Crystal record: CuBiAsI (I212121)

This crystal was derived from CuInAsI (I212121; itself made from CuInS2 by substitution) by replacing In by Bi.

How was it computed?
We optimised the atoms and lattice with plane-wave LDA in VASP, keeping the symmetry. For comparison we relaxed it with the machine-learned potential SevenNet-l3i5.

Computing times, on virtual CPUs of a shared server
Method | k-points | One run
LDA (VASP) | 9×9×9 | 2.8 min on 8 CPUs
SevenNet-l3i5 | n/a | under 1 s on 1 CPU
One run is the wall time to compute the 8-atom cell from scratch, at fixed geometry with those k-points, plus any analysis of its bands, orbitals and charges, which differs between methods.

The cell's proportions changed by 72% as it relaxed. A machine-learned potential finds that this structure, once disturbed, distorts and gains at least 41 meV per atom. The density of states is a broadened average over interpolated bands, and can be 20% or more from the value at the Fermi level itself. The formation energy's elemental references include the I2 molecule.

Where are the atoms?
Orthorhombic, I212121 (No. 24), with a = 4.229 Å, b = 6.868 Å, c = 14.565 Å
Cu 4c (0, 1/4, 0.6317)
As 4b (1/4, 0.621, 0)
Bi 4c (0, 1/4, 0.0750)
I 4a (0.298, 0, 1/4)

What does the calculation predict?
Method | Formation energy (eV/atom) | Volume per atom (Å³) | Density of states at E_F (states/eV per atom) | Highest phonon at Γ (cm⁻¹)
LDA | −0.040 | 26.44 | 0.36 | n/a
SevenNet-l3i5 | −0.042 | 29.62 | n/a | 213

It has no band gap in LDA.

What is known of its stability?
At 0 K, local-orbital AM05 in the program SIESTA finds it unstable, with imaginary vibration at the zone centre (down to 27i cm⁻¹).